Relaxed structures: SnSiO4

In strained SnSiO4, one Si atom in 4 was replaced by Al or Bi. All runs used one cell of 24 atoms, in which the atoms and the lattice normal to the strained plane relaxed.

SnSiO4 (Cmmm), under +1.5% of biaxial strain in the (001) plane ({001} on the underlying tetragonal axes), relaxed in PBEsol (VASP):
{"group": "Cmmm", "cell": {"a": 6.37, "b": 6.533, "c": 2.928}, "sites": [["O", "4h", 0.219, 0, 0.5], ["O", "4i", 0, 0.3241, 0], ["Si", "2c", 0, 0.5, 0.5], ["Sn", "2a", 0, 0, 0]]}

Al substituting for Si in SnSiO4 (Cmmm), under +1.5% of biaxial strain in the (001) plane ({001} on the underlying tetragonal axes), 1 in 4, relaxed in PBEsol (VASP):
{"group": "Immm", "cell": {"a": 6.37, "b": 6.533, "c": 11.861}, "sites": [["Al", "2b", 0, 0.5, 0.5], ["O", "4e", 0.2128, 0, 0], ["O", "4f", 0.2168, 0, 0.5], ["O", "8l", 0, 0.3191, 0.3647], ["O", "8l", 0, 0.3253, 0.1235], ["O", "8m", 0.2194, 0, 0.2498], ["Si", "2d", 0, 0.5, 0], ["Si", "4j", 0, 0.5, 0.2489], ["Sn", "4i", 0, 0, 0.1245], ["Sn", "4i", 0, 0, 0.3737]]}

Bi substituting for Si in SnSiO4 (Cmmm), under +1.5% of biaxial strain in the (001) plane ({001} on the underlying tetragonal axes), 1 in 4, spin-polarized, relaxed in PBEsol (VASP):
{"group": "Imm2", "cell": {"a": 6.37, "b": 12.292, "c": 6.533}, "sites": [["Bi", "2b", 0, 0.5, 0.5533], ["O", "4c", 0.1882, 0, 0.9703], ["O", "4c", 0.2097, 0.5, 0.9919], ["O", "4d", 0, 0.1192, 0.3184], ["O", "4d", 0, 0.1204, 0.6671], ["O", "4d", 0, 0.3421, 0.7064], ["O", "4d", 0, 0.3535, 0.33], ["O", "8e", 0.2188, 0.2522, 0.0073], ["Si", "2a", 0, 0, 0.4916], ["Si", "4d", 0, 0.2399, 0.5028], ["Sn", "4d", 0, 0.1311, 0.9917], ["Sn", "4d", 0, 0.3723, 0.0216]]}
